Relaxed structures: ZnZrN2

In ZnZrN2, one N atom in 18 (6-fold site) was replaced by Si, P or Ge. All runs used one cell of 36 atoms, in which the atoms and the lattice relaxed.

ZnZrN2 (P3m1), relaxed in HSE06:
{"group": "P3m1", "cell": {"a": 3.271, "c": 5.285}, "sites": [["N", "1a", 0, 0, 0.6313], ["N", "1c", "2/3", "1/3", 0.1923], ["Zn", "1a", 0, 0, 0.999], ["Zr", "1b", "1/3", "2/3", 0.4475]]}

ZnZrN2 (P3m1), relaxed in r2SCAN+D3(BJ):
{"group": "P3m1", "cell": {"a": 3.268, "c": 5.254}, "sites": [["N", "1a", 0, 0, 0.6334], ["N", "1c", "2/3", "1/3", 0.189], ["Zn", "1a", 0, 0, 0], ["Zr", "1b", "1/3", "2/3", 0.4477]]}

Si substituting for N (6-fold site) in ZnZrN2 (P3m1), 1 in 18, spin-polarized, relaxed in HSE06:
{"group": "R3m", "cell": {"a": 9.952, "c": 15.865}, "sites": [["N", "3a", 0, 0, 0.1546], ["N", "3a", 0, 0, 0.4923], ["N", "9b", 0.1075, 0.5538, 0.6785], ["N", "9b", 0.1103, 0.2206, 0.3449], ["N", "9b", 0.1104, 0.2208, 0.6792], ["N", "18c", 0.001, 0.3412, 0.8231], ["Si", "3a", 0, 0, 0.8543], ["Zn", "9b", 0.0719, 0.536, 0.556], ["Zn", "9b", 0.1101, 0.2202, 0.2213], ["Zn", "9b", 0.1107, 0.2214, 0.5558], ["Zr", "9b", 0.2188, 0.4376, 0.4041], ["Zr", "9b", 0.2208, 0.1104, 0.0689], ["Zr", "9b", 0.2218, 0.4436, 0.0746]]}

Si substituting for N (6-fold site) in ZnZrN2 (P3m1), 1 in 18, spin-polarized, relaxed in PBEsol:
{"group": "R3m", "cell": {"a": 9.918, "c": 15.719}, "sites": [["N", "3a", 0, 0, 0.1558], ["N", "3a", 0, 0, 0.4929], ["N", "9b", 0.1082, 0.5541, 0.6777], ["N", "9b", 0.1102, 0.2205, 0.3442], ["N", "9b", 0.1105, 0.2211, 0.6784], ["N", "18c", 0.0009, 0.3408, 0.824], ["Si", "3a", 0, 0, 0.8558], ["Zn", "9b", 0.0717, 0.5359, 0.5555], ["Zn", "9b", 0.1099, 0.2198, 0.2209], ["Zn", "9b", 0.1107, 0.2215, 0.5551], ["Zr", "9b", 0.2193, 0.4386, 0.4045], ["Zr", "9b", 0.2212, 0.1106, 0.0696], ["Zr", "9b", 0.222, 0.444, 0.0744]]}

Si substituting for N (6-fold site) in ZnZrN2 (P3m1), 1 in 18, spin-polarized, relaxed in r2SCAN:
{"group": "R3m", "cell": {"a": 9.974, "c": 15.836}, "sites": [["N", "3a", 0, 0, 0.1557], ["N", "3a", 0, 0, 0.4932], ["N", "9b", 0.1075, 0.5538, 0.6779], ["N", "9b", 0.1102, 0.2204, 0.3444], ["N", "9b", 0.1106, 0.2211, 0.6785], ["N", "18c", 0.0011, 0.3412, 0.8241], ["Si", "3a", 0, 0, 0.8546], ["Zn", "9b", 0.0734, 0.5367, 0.5556], ["Zn", "9b", 0.11, 0.2199, 0.2212], ["Zn", "9b", 0.1106, 0.2212, 0.5554], ["Zr", "9b", 0.219, 0.438, 0.4038], ["Zr", "9b", 0.221, 0.1105, 0.0692], ["Zr", "9b", 0.2218, 0.4437, 0.0745]]}

Si substituting for N (6-fold site) in ZnZrN2 (P3m1), 1 in 18, spin-polarized, relaxed in r2SCAN+D3(BJ):
{"group": "R3m", "cell": {"a": 9.939, "c": 15.768}, "sites": [["N", "3a", 0, 0, 0.1559], ["N", "3a", 0, 0, 0.4934], ["N", "9b", 0.1076, 0.5538, 0.6777], ["N", "9b", 0.1102, 0.2204, 0.3442], ["N", "9b", 0.1105, 0.221, 0.6783], ["N", "18c", 0.001, 0.3411, 0.8243], ["Si", "3a", 0, 0, 0.8551], ["Zn", "9b", 0.0729, 0.5364, 0.5555], ["Zn", "9b", 0.1099, 0.2198, 0.2211], ["Zn", "9b", 0.1107, 0.2213, 0.5553], ["Zr", "9b", 0.2191, 0.4382, 0.4041], ["Zr", "9b", 0.2211, 0.1105, 0.0691], ["Zr", "9b", 0.2219, 0.4439, 0.0744]]}

P substituting for N (6-fold site) in ZnZrN2 (P3m1), 1 in 18, relaxed in HSE06:
{"group": "R3m", "cell": {"a": 9.911, "c": 15.965}, "sites": [["N", "3a", 0, 0, 0.1561], ["N", "3a", 0, 0, 0.492], ["N", "9b", 0.1074, 0.5537, 0.6807], ["N", "9b", 0.1098, 0.2195, 0.3444], ["N", "9b", 0.1105, 0.5552, 0.3441], ["N", "18c", 0.0007, 0.3378, 0.8236], ["P", "3a", 0, 0, 0.8446], ["Zn", "9b", 0.0794, 0.5397, 0.5591], ["Zn", "9b", 0.1083, 0.5542, 0.2213], ["Zn", "9b", 0.1103, 0.2206, 0.2216], ["Zr", "9b", 0.2196, 0.4391, 0.4008], ["Zr", "9b", 0.221, 0.1105, 0.0712], ["Zr", "9b", 0.222, 0.444, 0.0753]]}

P substituting for N (6-fold site) in ZnZrN2 (P3m1), 1 in 18, relaxed in PBEsol:
{"group": "R3m", "cell": {"a": 9.879, "c": 15.817}, "sites": [["N", "3a", 0, 0, 0.1572], ["N", "3a", 0, 0, 0.4929], ["N", "9b", 0.1078, 0.5539, 0.68], ["N", "9b", 0.1095, 0.219, 0.3437], ["N", "9b", 0.1103, 0.5551, 0.3434], ["N", "18c", 0.0005, 0.3374, 0.8246], ["P", "3a", 0, 0, 0.8457], ["Zn", "9b", 0.0788, 0.5394, 0.5585], ["Zn", "9b", 0.1086, 0.5543, 0.2207], ["Zn", "9b", 0.1103, 0.2205, 0.2212], ["Zr", "9b", 0.2197, 0.4395, 0.401], ["Zr", "9b", 0.2212, 0.1106, 0.0717], ["Zr", "9b", 0.2221, 0.4443, 0.0752]]}

P substituting for N (6-fold site) in ZnZrN2 (P3m1), 1 in 18, relaxed in r2SCAN:
{"group": "R3m", "cell": {"a": 9.934, "c": 15.932}, "sites": [["N", "3a", 0, 0, 0.157], ["N", "3a", 0, 0, 0.493], ["N", "9b", 0.1074, 0.5537, 0.6801], ["N", "9b", 0.1096, 0.2192, 0.3439], ["N", "9b", 0.1103, 0.5551, 0.3434], ["N", "18c", 0.0007, 0.3377, 0.8246], ["P", "3a", 0, 0, 0.8451], ["Zn", "9b", 0.08, 0.54, 0.5587], ["Zn", "9b", 0.1084, 0.5542, 0.221], ["Zn", "9b", 0.1102, 0.2205, 0.2215], ["Zr", "9b", 0.2197, 0.4393, 0.4005], ["Zr", "9b", 0.221, 0.1105, 0.0712], ["Zr", "9b", 0.2221, 0.4441, 0.0752]]}

P substituting for N (6-fold site) in ZnZrN2 (P3m1), 1 in 18, relaxed in r2SCAN+D3(BJ):
{"group": "R3m", "cell": {"a": 9.9, "c": 15.865}, "sites": [["N", "3a", 0, 0, 0.1572], ["N", "3a", 0, 0, 0.4932], ["N", "9b", 0.1075, 0.5537, 0.6799], ["N", "9b", 0.1096, 0.2192, 0.3438], ["N", "9b", 0.1103, 0.5552, 0.3433], ["N", "18c", 0.0006, 0.3377, 0.8248], ["P", "3a", 0, 0, 0.8456], ["Zn", "9b", 0.0795, 0.5397, 0.5586], ["Zn", "9b", 0.1085, 0.5542, 0.221], ["Zn", "9b", 0.1102, 0.2204, 0.2214], ["Zr", "9b", 0.2197, 0.4394, 0.4008], ["Zr", "9b", 0.2211, 0.1105, 0.0712], ["Zr", "9b", 0.2221, 0.4442, 0.0752]]}

Ge substituting for N (6-fold site) in ZnZrN2 (P3m1), 1 in 18, spin-polarized, relaxed in HSE06:
{"group": "R3m", "cell": {"a": 9.959, "c": 15.882}, "sites": [["Ge", "3a", 0, 0, 0.8541], ["N", "3a", 0, 0, 0.1545], ["N", "3a", 0, 0, 0.4924], ["N", "9b", 0.1072, 0.5536, 0.6788], ["N", "9b", 0.1102, 0.2204, 0.3448], ["N", "9b", 0.1105, 0.221, 0.6791], ["N", "18c", 0.001, 0.3413, 0.823], ["Zn", "9b", 0.0688, 0.5344, 0.5567], ["Zn", "9b", 0.1101, 0.2201, 0.2212], ["Zn", "9b", 0.111, 0.222, 0.5556], ["Zr", "9b", 0.2185, 0.4371, 0.4034], ["Zr", "9b", 0.2208, 0.1104, 0.0689], ["Zr", "9b", 0.2218, 0.4435, 0.0749]]}

Ge substituting for N (6-fold site) in ZnZrN2 (P3m1), 1 in 18, spin-polarized, relaxed in PBEsol:
{"group": "R3m", "cell": {"a": 9.925, "c": 15.737}, "sites": [["Ge", "3a", 0, 0, 0.8554], ["N", "3a", 0, 0, 0.1558], ["N", "3a", 0, 0, 0.493], ["N", "9b", 0.1078, 0.5539, 0.6782], ["N", "9b", 0.11, 0.2201, 0.3441], ["N", "9b", 0.1106, 0.2212, 0.6782], ["N", "18c", 0.0009, 0.3408, 0.824], ["Zn", "9b", 0.0682, 0.5341, 0.5564], ["Zn", "9b", 0.1098, 0.2196, 0.2208], ["Zn", "9b", 0.1111, 0.2221, 0.5549], ["Zr", "9b", 0.219, 0.4379, 0.4036], ["Zr", "9b", 0.2212, 0.1106, 0.0696], ["Zr", "9b", 0.222, 0.444, 0.0748]]}

Ge substituting for N (6-fold site) in ZnZrN2 (P3m1), 1 in 18, spin-polarized, relaxed in r2SCAN:
{"group": "R3m", "cell": {"a": 9.981, "c": 15.854}, "sites": [["Ge", "3a", 0, 0, 0.8539], ["N", "3a", 0, 0, 0.1557], ["N", "3a", 0, 0, 0.4933], ["N", "9b", 0.1072, 0.5536, 0.6784], ["N", "9b", 0.11, 0.22, 0.3443], ["N", "9b", 0.1107, 0.2213, 0.6782], ["N", "18c", 0.0012, 0.3413, 0.824], ["Zn", "9b", 0.0701, 0.535, 0.5565], ["Zn", "9b", 0.1099, 0.2198, 0.2212], ["Zn", "9b", 0.111, 0.2219, 0.5553], ["Zr", "9b", 0.2188, 0.4375, 0.403], ["Zr", "9b", 0.221, 0.1105, 0.0692], ["Zr", "9b", 0.2218, 0.4436, 0.0749]]}

Ge substituting for N (6-fold site) in ZnZrN2 (P3m1), 1 in 18, spin-polarized, relaxed in r2SCAN+D3(BJ):
{"group": "R3m", "cell": {"a": 9.946, "c": 15.785}, "sites": [["Ge", "3a", 0, 0, 0.8545], ["N", "3a", 0, 0, 0.1558], ["N", "3a", 0, 0, 0.4935], ["N", "9b", 0.1073, 0.5536, 0.6782], ["N", "9b", 0.11, 0.22, 0.3441], ["N", "9b", 0.1106, 0.2213, 0.6781], ["N", "18c", 0.001, 0.3411, 0.8242], ["Zn", "9b", 0.0695, 0.5348, 0.5564], ["Zn", "9b", 0.1098, 0.2197, 0.2211], ["Zn", "9b", 0.111, 0.222, 0.5552], ["Zr", "9b", 0.2188, 0.4377, 0.4033], ["Zr", "9b", 0.221, 0.1105, 0.0691], ["Zr", "9b", 0.2219, 0.4438, 0.0748]]}
